Relaxed structures: Sc2Ni2Sn

Films of Sc2Ni2Sn with (100) faces were cut to different thicknesses. Each has the bulk's composition, and bare surfaces. The in-plane lattice was held at the bulk's, and all atoms relaxed.

Sc2Ni2Sn (P4/mbm), relaxed in PBEsol (VASP):
{"group": "P4/mbm", "cell": {"a": 7.008, "c": 3.356}, "sites": [["Ni", "4g", 0.1236, 0.3764, 0], ["Sc", "4h", 0.1703, 0.6703, 0.5], ["Sn", "2a", 0, 0, 0]]}

The (100) surface of Sc2Ni2Sn (P4/mbm), 3.5 Å film, relaxed in PBEsol (VASP):
5
Lattice="7.0079 0 0 0 3.3558 0 0 0 15.3875" pbc="T T F"
Sc 5.964 1.678 6.588
Ni 1.029 0 7.011
Sn 3.504 0 7.694
Ni 5.979 0 8.377
Sc 1.044 1.678 8.8

The (100) surface of Sc2Ni2Sn (P4/mbm), 7.0 Å film, relaxed in PBEsol (VASP):
10
Lattice="7.0079 0 0 0 3.3558 0 0 0 18.8915" pbc="T T F"
Sc 5.862 1.678 6.666
Ni 0.912 0 6.901
Sn 3.474 0 7.649
Ni 6.098 0 8.54
Sc 1.174 1.678 8.876
Sc 4.678 1.678 10.016
Ni 2.594 0 10.351
Sn 6.978 0 11.242
Ni 4.416 0 11.991
Sc 2.358 1.678 12.225

The (100) surface of Sc2Ni2Sn (P4/mbm), 10.5 Å film, relaxed in PBEsol (VASP):
15
Lattice="7.0079 0 0 0 3.3558 0 0 0 22.3956" pbc="T T F"
Sc 5.925 1.678 6.672
Ni 0.972 0 6.918
Sn 3.519 0 7.661
Ni 6.131 0 8.519
Sc 1.199 1.678 8.904
Sc 4.716 1.678 10.04
Ni 2.662 0 10.298
Sn 0 0 11.198
Ni 4.346 0 12.098
Sc 2.292 1.678 12.356
Sc 5.809 1.678 13.491
Ni 0.877 0 13.876
Sn 3.489 0 14.735
Ni 6.036 0 15.478
Sc 1.083 1.678 15.723
